Relaxed structures: W2AlInO8

In W2AlInO8, every O atom was replaced by S or Se. Each began in the structure of W2AlInO8, and the atoms and the lattice relaxed within its symmetry.

W2AlInO8 (Cm), relaxed in r2SCAN (VASP):
{"group": "Cm", "cell": {"a": 9.308, "b": 5.961, "c": 4.73, "beta": 93.05}, "sites": [["Al", "2a", 0.2646, 0.5, 0.4826], ["In", "2a", 0.23, 0, 0.5096], ["O", "2a", 0.0968, 0, 0.8464], ["O", "2a", 0.1091, 0.5, 0.7771], ["O", "2a", 0.3842, 0, 0.1936], ["O", "2a", 0.4109, 0.5, 0.2073], ["O", "4b", 0.1472, 0.2843, 0.2929], ["O", "4b", 0.3562, 0.2703, 0.7007], ["W", "4b", 0.4987, 0.2256, 0.9981]]}

W2AlInO8 (Cm), relaxed in AM05 (SIESTA):
{"group": "Cm", "cell": {"a": 9.311, "b": 5.965, "c": 4.745, "beta": 92.84}, "sites": [["Al", "2a", 0.2654, 0.5, 0.4815], ["In", "2a", 0.2285, 0, 0.5105], ["O", "2a", 0.0966, 0, 0.8515], ["O", "2a", 0.1089, 0.5, 0.7798], ["O", "2a", 0.3838, 0, 0.1903], ["O", "2a", 0.4121, 0.5, 0.2044], ["O", "4b", 0.1461, 0.2852, 0.2924], ["O", "4b", 0.3578, 0.2706, 0.7006], ["W", "4b", 0.4985, 0.225, 0.9979]]}

W2AlInS8 (Cm), relaxed in PBEsol (GPAW):
{"group": "Cm", "cell": {"a": 10.77, "b": 6.88, "c": 6.156, "beta": 96.33}, "sites": [["Al", "2a", 0.2829, 0.5, 0.4379], ["In", "2a", 0.2145, 0, 0.5514], ["S", "2a", 0.1186, 0, 0.9028], ["S", "2a", 0.1426, 0.5, 0.8647], ["S", "2a", 0.3517, 0, 0.127], ["S", "2a", 0.3884, 0.5, 0.129], ["S", "4b", 0.1177, 0.2819, 0.3476], ["S", "4b", 0.3856, 0.2511, 0.6497], ["W", "4b", 0.4973, 0.205, 0.9963]]}

W2AlInSe8 (Cm), relaxed in PBEsol (GPAW):
{"group": "Cm", "cell": {"a": 11.303, "b": 7.159, "c": 6.519, "beta": 97.12}, "sites": [["Al", "2a", 0.2862, 0.5, 0.436], ["In", "2a", 0.2117, 0, 0.5581], ["Se", "2a", 0.1184, 0, 0.9064], ["Se", "2a", 0.1486, 0.5, 0.8655], ["Se", "2a", 0.3478, 0, 0.1303], ["Se", "2a", 0.3848, 0.5, 0.1191], ["Se", "4b", 0.1134, 0.2833, 0.3518], ["Se", "4b", 0.3901, 0.2442, 0.6437], ["W", "4b", 0.4979, 0.1976, 0.9968]]}

W2AlInSe8 (Cm), relaxed in AM05 (SIESTA):
{"group": "Cm", "cell": {"a": 11.413, "b": 7.175, "c": 6.52, "beta": 97.15}, "sites": [["Al", "2a", 0.2842, 0.5, 0.4361], ["In", "2a", 0.214, 0, 0.5612], ["Se", "2a", 0.1174, 0, 0.9069], ["Se", "2a", 0.1481, 0.5, 0.863], ["Se", "2a", 0.3488, 0, 0.1331], ["Se", "2a", 0.3832, 0.5, 0.1193], ["Se", "4b", 0.113, 0.2822, 0.3515], ["Se", "4b", 0.3912, 0.2454, 0.6418], ["W", "4b", 0.4978, 0.1969, 0.997]]}
